Relaxed structures: Rb2FeI4

One point defect at a time was put into Rb2FeI4: Rb vacancy (7-fold site); I vacancy (site 1 of 4); I vacancy (site 3 of 4). The perfect cell has 28 atoms. Its lattice was held, and the atoms relaxed.

Rb2FeI4 (P21), spin-polarized, relaxed in r2SCAN:
{"group": "P2_1", "cell": {"a": 7.848, "b": 8.339, "c": 10.239, "beta": 109.28}, "sites": [["Fe", "2a", 0.2137, 0.013, 0.7938], ["I", "2a", 0.0159, 0.7494, 0.7401], ["I", "2a", 0.0247, 0.7496, 0.2749], ["I", "2a", 0.3826, 0.0287, 0.0628], ["I", "2a", 0.4131, 0.0326, 0.6326], ["Rb", "2a", 0.2059, 0.4821, 0.045], ["Rb", "2a", 0.275, 0.4827, 0.5745]]}

Rb2FeI4 (P21), spin-polarized, relaxed in PBEsol:
{"group": "P2_1", "cell": {"a": 7.52, "b": 8.022, "c": 10.282, "beta": 109.68}, "sites": [["Fe", "2a", 0.1958, 0.0109, 0.7862], ["I", "2a", 0.0112, 0.2467, 0.274], ["I", "2a", 0.0384, 0.7572, 0.2824], ["I", "2a", 0.3633, 0.0234, 0.0515], ["I", "2a", 0.4151, 0.0192, 0.6403], ["Rb", "2a", 0.2009, 0.4917, 0.0381], ["Rb", "2a", 0.2926, 0.489, 0.5849]]}

A neutral Rb vacancy (7-fold site) in Rb2FeI4 (P21), 28-atom cell, spin-polarized, relaxed in r2SCAN:
27
Lattice="4.3963 0 9.6965 -7.8477 8.3387 -0.057 -7.8477 -8.3387 -0.057" pbc="T T T"
Rb -6.359 -0.115 0.232
Rb -14.254 -0.135 0.418
I -5.063 -3.972 0.503
I -5.118 4.459 0.54
Fe -10.208 0.06 1.935
Fe -2.342 0.148 2.032
I -8.743 -2.06 2.488
I -8.629 2.093 2.536
I -8.611 -6.22 2.597
I -1.114 -2.077 2.559
I -4.532 0.318 3.437
I -12.293 0.151 3.469
Rb -3.726 -4.416 4.088
Rb -3.654 4.147 4.071
Rb -7.687 0.016 5.536
I -6.804 -3.697 6.119
I -6.807 3.871 6.08
I -2.557 -2.14 6.876
I -2.381 2.145 7.016
I -2.745 6.304 7.046
I -10.432 2.047 7.146
Fe -1.092 -4.161 7.61
Fe -1.107 4.325 7.631
I -6.184 0.126 9.033
Rb -4.926 -4.199 9.205
I 1.646 0.311 9.174
Rb -4.896 4.043 9.175

A neutral Rb vacancy (7-fold site) in Rb2FeI4 (P21), 28-atom cell, spin-polarized, relaxed in PBEsol:
27
Lattice="4.1005 0 9.6628 -7.5198 8.022 0.034 -7.5198 -8.022 0.034" pbc="T T T"
Rb -6.062 -0.004 0.273
I -4.99 -3.959 0.479
Rb -13.677 -0.001 0.475
I -4.994 4.17 0.492
Fe -9.706 0.054 2.081
Fe -2.139 0.072 2.18
I -8.269 -1.999 2.683
I -8.236 2.083 2.679
I -8.229 -5.923 2.825
I -0.805 -2.019 2.784
I -11.81 0.064 3.516
I -4.36 0.137 3.472
Rb -3.68 -4.087 4.03
Rb -3.654 4.063 4.03
Rb -7.389 0.046 5.691
I -6.599 -3.567 6.284
I -6.602 3.679 6.271
I -2.598 -1.975 6.907
I -2.752 -6.047 7.041
I -2.556 2.053 6.965
I -2.785 6.124 6.995
Fe -1.243 -4.026 7.573
Fe -1.242 4.145 7.585
I -5.956 0.069 9.19
I 1.638 0.086 9.293
Rb -4.806 4.089 9.344
Rb -4.807 -4.033 9.355

A neutral I vacancy (site 1 of 4) in Rb2FeI4 (P21), 28-atom cell, spin-polarized, relaxed in r2SCAN:
27
Lattice="4.3963 0 9.6965 -7.8477 8.3387 -0.057 -7.8477 -8.3387 -0.057" pbc="T T T"
Rb -14.298 0.141 0.272
Rb -6.314 0.366 0.318
I -5.137 4.065 0.487
I -4.913 -4.551 0.644
Fe -10.585 0.458 1.873
Fe -2.384 0.116 1.984
I -8.836 -6.012 2.464
I -8.711 2.077 2.595
I -0.789 -1.909 2.67
I -12.417 -0.413 3.438
I -4.573 -0.066 3.48
Rb -3.818 4.167 4.04
Rb -3.538 -3.819 4.157
Rb 0.171 0.312 5.561
Rb -7.515 0.22 5.726
I -6.818 -4.114 5.908
I -6.75 3.956 6.154
I -10.337 -1.978 6.897
I -2.665 -6.198 6.954
I -2.708 2.156 6.957
I -2.381 -2.035 7.282
Fe -1.099 4.19 7.551
Fe -1.031 -4.258 7.758
Rb -5.016 -4.192 9.031
I 1.674 0.005 9.048
I -6.037 -0.414 9.142
Rb -4.808 4.438 9.237

A neutral I vacancy (site 1 of 4) in Rb2FeI4 (P21), 28-atom cell, spin-polarized, relaxed in PBEsol:
27
Lattice="4.1005 0 9.6628 -7.5198 8.022 0.034 -7.5198 -8.022 0.034" pbc="T T T"
Rb -13.7 0.089 0.391
Rb -6.066 0.316 0.354
I -4.98 3.99 0.489
I -4.824 -4.375 0.589
Fe -10.092 0.479 2.022
Fe -2.221 0.122 2.083
I -8.37 -5.76 2.696
I -0.702 -1.886 2.731
I -8.261 2.047 2.762
I -11.888 -0.395 3.537
I -4.405 -0.005 3.497
Rb -3.776 3.909 4.032
Rb -3.504 -3.7 4.129
Rb 0.173 0.234 5.65
Rb -7.221 0.179 5.876
I -6.608 -3.921 6.103
I -6.567 3.912 6.262
I -10.234 2.001 6.942
I -10.12 -1.891 6.986
I -2.73 2.029 6.96
I -2.486 -1.922 7.207
Fe -1.211 4.043 7.564
Fe -1.172 -4.091 7.702
Rb -4.854 -4.114 9.189
I 1.575 0.036 9.155
I -5.782 -0.344 9.295
Rb -4.746 4.251 9.338

A neutral I vacancy (site 3 of 4) in Rb2FeI4 (P21), 28-atom cell, spin-polarized, relaxed in r2SCAN:
27
Lattice="4.3963 0 9.6965 -7.8477 8.3387 -0.057 -7.8477 -8.3387 -0.057" pbc="T T T"
Rb -14.229 -0.383 0.417
Rb -6.403 0.335 0.412
I -5.134 4.255 0.539
Fe -10.204 0.134 1.972
Fe -2.4 0.121 1.99
I -8.735 -2.048 2.295
I -8.51 -6.282 2.499
I -1.151 -2.136 2.626
I -8.638 2.129 2.783
I -12.349 0.187 3.514
I -4.536 0.277 3.523
Rb -3.517 4.09 3.964
Rb -3.668 -4.397 4.266
Rb -7.627 -0.271 5.534
Rb 0.141 -0.092 5.574
I -6.784 -3.994 6.064
I -6.557 4.586 6.114
Fe -1.092 -4.095 7.016
I -2.554 2.088 6.956
I -2.708 6.257 6.982
I -10.23 2.034 7.237
I -2.685 -2.08 7.283
Fe -1.125 4.223 7.595
I 1.585 0.194 9.074
I -6.309 0.481 9.089
Rb -4.993 -4.4 9.175
Rb -4.755 4.029 9.259

A neutral I vacancy (site 3 of 4) in Rb2FeI4 (P21), 28-atom cell, spin-polarized, relaxed in PBEsol:
27
Lattice="4.1005 0 9.6628 -7.5198 8.022 0.034 -7.5198 -8.022 0.034" pbc="T T T"
Rb -13.652 -0.327 0.546
Rb -6.139 0.361 0.462
I -5.013 4.048 0.539
Fe -9.726 0.106 2.114
Fe -2.224 0.059 2.067
I -8.242 -1.996 2.468
I -8.143 -5.982 2.618
I -0.928 -2.07 2.767
I -8.272 2.1 2.904
I -4.341 0.195 3.54
I -11.834 0.019 3.618
Rb -3.434 4.029 3.975
Rb -3.632 -4.135 4.206
Rb 0.131 0.044 5.64
Rb -7.313 -0.193 5.668
I -6.633 -3.968 6.164
I -6.39 4.323 6.208
Fe -1.222 -3.924 6.996
I -10.219 -1.938 7.027
I -2.69 1.994 6.967
I -2.748 -1.935 7.265
I -10.033 1.952 7.288
Fe -1.243 4.038 7.606
I 1.496 -0.041 9.156
I -6.091 0.433 9.236
Rb -4.936 -4.173 9.279
Rb -4.713 4.001 9.383
